Relaxed structures: MoIr

Films of MoIr with (10-10) faces were cut to different thicknesses. Each has the bulk's composition, and bare surfaces. Indices refer to the conventional cell of the ordered crystal (R-3m). On the cubic axes of the simpler crystal in which Ir and Mo aren't told apart, (10-10) is of the type {211}. The in-plane lattice was held at the bulk's, and all atoms relaxed.

MoIr (R-3m), relaxed in PBEsol:
{"group": "R-3m", "cell": {"a": 2.731, "c": 13.558}, "sites": [["Ir", "3b", 0, 0, 0.5], ["Mo", "3a", 0, 0, 0]]}

The (10-10) surface of MoIr (R-3m), 3.9 Å film, relaxed in PBEsol:
10
Lattice="13.5582 0 0 0 2.7308 0 0 0 16.1532" pbc="T T F"
Mo 4.605 1.365 6.691
Ir 11.376 1.365 6.683
Ir 2.389 0 7.293
Mo 9.125 0 7.306
Mo 0 1.365 8.077
Ir 6.779 1.365 8.077
Mo 4.434 0 8.847
Ir 11.169 0 8.861
Ir 2.182 1.365 9.47
Mo 8.953 1.365 9.462

The (10-10) surface of MoIr (R-3m), 4.7 Å film, relaxed in PBEsol:
12
Lattice="13.5582 0 0 0 2.7308 0 0 0 16.9416" pbc="T T F"
Ir 11.4 1.365 6.843
Mo 4.706 1.365 6.894
Mo 9.142 0 7.32
Ir 2.487 0 7.381
Mo 0.159 1.365 7.748
Ir 6.939 1.365 7.88
Ir 11.139 0 9.062
Mo 4.36 0 9.194
Ir 2.033 1.365 9.56
Mo 8.935 1.365 9.622
Mo 13.372 0 10.047
Ir 6.677 0 10.098

The (10-10) surface of MoIr (R-3m), 5.5 Å film, relaxed in PBEsol:
14
Lattice="13.5582 0 0 0 2.7308 0 0 0 17.7299" pbc="T T F"
Mo 4.542 1.365 6.61
Ir 11.165 1.365 6.64
Ir 2.319 0 7.424
Mo 9.062 0 7.434
Mo 0.021 1.365 7.96
Ir 6.788 1.365 8.033
Mo 4.519 0 8.865
Ir 11.299 0 8.865
Ir 2.251 1.365 9.697
Mo 9.018 1.365 9.77
Ir 6.72 0 10.306
Mo 13.535 0 10.296
Mo 4.497 1.365 11.12
Ir 11.432 1.365 11.09

The (10-10) surface of MoIr (R-3m), 6.3 Å film, relaxed in PBEsol:
16
Lattice="13.5582 0 0 0 2.7308 0 0 0 18.5182" pbc="T T F"
Mo 4.571 1.365 6.636
Ir 11.196 1.365 6.632
Mo 9.07 0 7.334
Ir 2.304 0 7.397
Mo 0.042 1.365 8.053
Ir 6.769 1.365 8.075
Mo 4.502 0 8.847
Ir 11.311 0 8.856
Ir 2.247 1.365 9.662
Mo 9.057 1.365 9.671
Ir 6.789 0 10.443
Mo 13.516 0 10.466
Ir 11.254 1.365 11.121
Mo 4.488 1.365 11.184
Ir 2.362 0 11.886
Mo 8.987 0 11.882
